Relaxed structures: CaPuO4

One point defect at a time was put into CaPuO4: O vacancy (10-fold site); Ca-on-Pu antisite. The perfect cell has 24 atoms. In each cell the atoms and the lattice relaxed.

A neutral O vacancy (10-fold site) in CaPuO4 (R-3m), 24-atom cell, spin-polarized, relaxed in PBEsol (our DFT code):
{"group": "R3m", "cell": {"a": 7.806, "c": 17.161}, "sites": [["Ca", "3a", 0, 0, 0.5031], ["Ca", "9b", 0.1677, 0.3354, 0.8334], ["O", "3a", 0, 0, 0.1181], ["O", "3a", 0, 0, 0.6381], ["O", "3a", 0, 0, 0.8915], ["O", "9b", 0.008, 0.504, 0.1102], ["O", "9b", 0.1706, 0.3412, 0.6921], ["O", "9b", 0.1728, 0.3456, 0.2167], ["O", "9b", 0.1952, 0.3904, 0.9777], ["Pu", "3a", 0, 0, 0.0052], ["Pu", "9b", 0.1729, 0.3458, 0.3303]]}

A neutral O vacancy (10-fold site) in CaPuO4 (R-3m), 24-atom cell, spin-polarized, relaxed in r2SCAN (VASP):
{"group": "R3m", "cell": {"a": 7.853, "c": 17.348}, "sites": [["Ca", "3a", 0, 0, 0.003], ["Ca", "9b", 0.1672, 0.3343, 0.333], ["O", "3a", 0, 0, 0.138], ["O", "3a", 0, 0, 0.3911], ["O", "3a", 0, 0, 0.6172], ["O", "9b", 0.0103, 0.5051, 0.6093], ["O", "9b", 0.1696, 0.3392, 0.1924], ["O", "9b", 0.1727, 0.3454, 0.7178], ["O", "9b", 0.1958, 0.3916, 0.4779], ["Pu", "3a", 0, 0, 0.5051], ["Pu", "9b", 0.1725, 0.345, 0.8303]]}

A neutral Ca-on-Pu antisite in CaPuO4 (R-3m), 24-atom cell, spin-polarized, relaxed in PBEsol (our DFT code):
{"group": "R-3", "cell": {"a": 7.896, "c": 17.85}, "sites": [["Ca", "3a", 0, 0, 0], ["Ca", "3b", 0, 0, 0.5], ["Ca", "9d", 0, 0.5, 0.5], ["O", "6c", 0, 0, 0.1366], ["O", "6c", 0, 0, 0.3289], ["O", "18f", 0.0303, 0.3954, 0.6235], ["O", "18f", 0.0433, 0.4422, 0.1008], ["Pu", "9e", 0, 0.5, 0]]}

A neutral Ca-on-Pu antisite in CaPuO4 (R-3m), 24-atom cell, spin-polarized, relaxed in r2SCAN (VASP) (doubtful):
{"group": "R-3", "cell": {"a": 7.949, "c": 17.953}, "sites": [["Ca", "3a", 0, 0, 0], ["Ca", "3b", 0, 0, 0.5], ["Ca", "9d", 0, 0.5, 0.5], ["O", "6c", 0, 0, 0.1372], ["O", "6c", 0, 0, 0.3291], ["O", "18f", 0.0301, 0.3937, 0.6234], ["O", "18f", 0.0426, 0.442, 0.1004], ["Pu", "9e", 0, 0.5, 0]]}
